Relaxed structures: Ru2Ge3

In Ru2Ge3, a fraction x of the Ge atoms was replaced by Si. Every composition used one cell of 20 atoms with 12 of these sites, and the atoms and the lattice relaxed.

Ru2Ge3 (P-4c2), relaxed in r2SCAN (VASP):
{"group": "P-4c2", "cell": {"a": 5.74, "c": 9.275}, "sites": [["Ge", "4e", 0.3266, 0.3266, 0.25], ["Ge", "8j", 0.1516, 0.2824, 0.9142], ["Ru", "2a", 0, 0, 0.25], ["Ru", "2d", 0.5, 0.5, 0], ["Ru", "4i", 0, 0.5, 0.1235]]}

Ru8Si3Ge9 (P1), relaxed in PBEsol (GPAW):
20
Lattice="5.6839 -0.0062 0.0271 -0.0062 5.6651 0.0173 0.0439 0.028 9.1201" pbc="T T T"
Ge 3.902 0.872 0.865
Ge 1.805 4.715 0.932
Ru 5.648 2.822 1.037
Ru 5.667 5.618 2.162
Ge 1.768 2.003 2.353
Si 3.98 3.764 2.381
Ru 2.853 5.668 3.306
Ge 4.889 1.52 3.758
Ge 0.827 4.463 4.079
Ru 2.883 2.837 4.428
Si 1.798 0.969 5.445
Ge 3.875 4.796 5.477
Ru 0.066 2.779 5.559
Ru 0.053 5.613 6.707
Ge 3.969 1.957 6.888
Ge 1.713 3.69 6.994
Ru 2.898 5.652 7.85
Ge 0.861 1.327 8.494
Si 4.861 4.302 8.514
Ru 2.908 2.848 9.011

Ru4Si3Ge3 (C222), relaxed in PBEsol (GPAW):
{"group": "C222", "cell": {"a": 7.956, "b": 7.985, "c": 9.041}, "sites": [["Ge", "4f", 0.171, 0.5, 0.5], ["Ge", "8l", 0.2139, 0.0685, 0.834], ["Ru", "2a", 0, 0, 0], ["Ru", "2d", 0, 0, 0.5], ["Ru", "4j", 0, 0.5, 0.2478], ["Ru", "4k", 0.25, 0.25, 0.1269], ["Ru", "4k", 0.25, 0.25, 0.6202], ["Si", "4g", 0, 0.3288, 0], ["Si", "8l", 0.0712, 0.2201, 0.3405]]}

Ru8Si9Ge3 (C2), unstable to distortion according to a learned potential, relaxed in PBEsol (GPAW):
{"group": "C2", "cell": {"a": 7.929, "b": 7.871, "c": 9.021, "beta": 90.11}, "sites": [["Ge", "2a", 0, 0.6692, 0], ["Ge", "4c", 0.1724, 0.5007, 0.5004], ["Ru", "2a", 0, 0.0059, 0], ["Ru", "2b", 0, 0.0023, 0.5], ["Ru", "4c", 0.0011, 0.4999, 0.7534], ["Ru", "4c", 0.2475, 0.7517, 0.3663], ["Ru", "4c", 0.2485, 0.2542, 0.1251], ["Si", "2a", 0, 0.328, 0], ["Si", "4c", 0.0594, 0.2096, 0.3256], ["Si", "4c", 0.0664, 0.787, 0.6663], ["Si", "4c", 0.2173, 0.0689, 0.8379], ["Si", "4c", 0.2227, 0.9253, 0.1518]]}

Ru2Si3 (P-4c2), relaxed in r2SCAN (VASP):
{"group": "P-4c2", "cell": {"a": 5.573, "c": 8.863}, "sites": [["Ru", "2a", 0, 0, 0.25], ["Ru", "2d", 0.5, 0.5, 0], ["Ru", "4i", 0, 0.5, 0.1276], ["Si", "4e", 0.3286, 0.3286, 0.25], ["Si", "8j", 0.1443, 0.2965, 0.9069]]}
